Relaxed structures: VNb2CN2

In VNb2CN2, one V atom in 4 was replaced by Mo, Sb or Bi. All runs used one cell of 24 atoms, in which the atoms and the lattice relaxed.

Mo substituting for V in VNb2CN2 (P-6m2), 1 in 4, relaxed in r2SCAN (VASP):
{"group": "P-6m2", "cell": {"a": 5.857, "c": 8.438}, "sites": [["C", "1e", "2/3", "1/3", 0], ["C", "3j", 0.167, 0.334, 0], ["Mo", "1b", 0, 0, 0.5], ["N", "2i", "2/3", "1/3", 0.3479], ["N", "6n", 0.1686, 0.3373, 0.3472], ["Nb", "2g", 0, 0, 0.1676], ["Nb", "6n", 0.5003, 0.0007, 0.1699], ["V", "3k", 0.5002, 0.0003, 0.5]]}

Mo substituting for V in VNb2CN2 (P-6m2), 1 in 4, relaxed in PBEsol (VASP):
{"group": "P-6m2", "cell": {"a": 5.813, "c": 8.387}, "sites": [["C", "1e", "2/3", "1/3", 0], ["C", "3j", 0.1671, 0.3341, 0], ["Mo", "1b", 0, 0, 0.5], ["N", "2i", "2/3", "1/3", 0.3479], ["N", "6n", 0.1687, 0.3374, 0.347], ["Nb", "2g", 0, 0, 0.1682], ["Nb", "6n", 0.5003, 0.0007, 0.1705], ["V", "3k", 0.5001, 0.0003, 0.5]]}

Sb substituting for V in VNb2CN2 (P-6m2), 1 in 4, relaxed in r2SCAN (VASP):
{"group": "P-6m2", "cell": {"a": 5.93, "c": 8.466}, "sites": [["C", "1e", "2/3", "1/3", 0], ["C", "3j", 0.1678, 0.3357, 0], ["N", "2i", "2/3", "1/3", 0.349], ["N", "6n", 0.1763, 0.3526, 0.3361], ["Nb", "2g", 0, 0, 0.165], ["Nb", "6n", 0.5007, 0.0014, 0.1696], ["Sb", "1b", 0, 0, 0.5], ["V", "3k", 0.5025, 0.0049, 0.5]]}

Sb substituting for V in VNb2CN2 (P-6m2), 1 in 4, relaxed in PBEsol (VASP):
{"group": "P-6m2", "cell": {"a": 5.89, "c": 8.418}, "sites": [["C", "1e", "2/3", "1/3", 0], ["C", "3j", 0.1679, 0.3359, 0], ["N", "2i", "2/3", "1/3", 0.3487], ["N", "6n", 0.1773, 0.3546, 0.3354], ["Nb", "2g", 0, 0, 0.166], ["Nb", "6n", 0.5005, 0.0011, 0.17], ["Sb", "1b", 0, 0, 0.5], ["V", "3k", 0.5019, 0.0039, 0.5]]}

Bi substituting for V in VNb2CN2 (P-6m2), 1 in 4, relaxed in r2SCAN (VASP):
{"group": "P-6m2", "cell": {"a": 5.981, "c": 8.489}, "sites": [["Bi", "1b", 0, 0, 0.5], ["C", "1e", "2/3", "1/3", 0], ["C", "3j", 0.168, 0.3359, 0], ["N", "2i", "2/3", "1/3", 0.3492], ["N", "6n", 0.182, 0.3639, 0.3306], ["Nb", "2g", 0, 0, 0.1629], ["Nb", "6n", 0.5011, 0.0022, 0.1692], ["V", "3k", 0.5003, 0.0006, 0.5]]}

Bi substituting for V in VNb2CN2 (P-6m2), 1 in 4, relaxed in PBEsol (VASP):
{"group": "P-6m2", "cell": {"a": 5.933, "c": 8.441}, "sites": [["Bi", "1b", 0, 0, 0.5], ["C", "1e", "2/3", "1/3", 0], ["C", "3j", 0.168, 0.3359, 0], ["N", "2i", "2/3", "1/3", 0.3487], ["N", "6n", 0.1824, 0.3648, 0.331], ["Nb", "2g", 0, 0, 0.164], ["Nb", "6n", 0.5008, 0.0016, 0.1695], ["V", "3k", 0.5001, 0.0003, 0.5]]}
